Relaxed structures: ZrSiSe

In ZrSiSe, a fraction x of the Zr atoms was replaced by Hf. Every composition used one cell of 12 atoms with 4 of these sites, and the atoms and the lattice relaxed.

ZrSiSe (P4/nmm), relaxed in PBEsol (VASP):
{"group": "P4/nmm", "origin": 2, "cell": {"a": 3.579, "c": 8.459}, "sites": [["Se", "2c", 0.25, 0.25, 0.8774], ["Si", "2b", 0.25, 0.75, 0.5], ["Zr", "2c", 0.25, 0.25, 0.2457]]}

HfSiSe (P4/nmm), relaxed in PBEsol (VASP):
{"group": "P4/nmm", "origin": 2, "cell": {"a": 3.548, "c": 8.436}, "sites": [["Hf", "2c", 0.25, 0.25, 0.2489], ["Se", "2c", 0.25, 0.25, 0.8756], ["Si", "2b", 0.25, 0.75, 0.5]]}
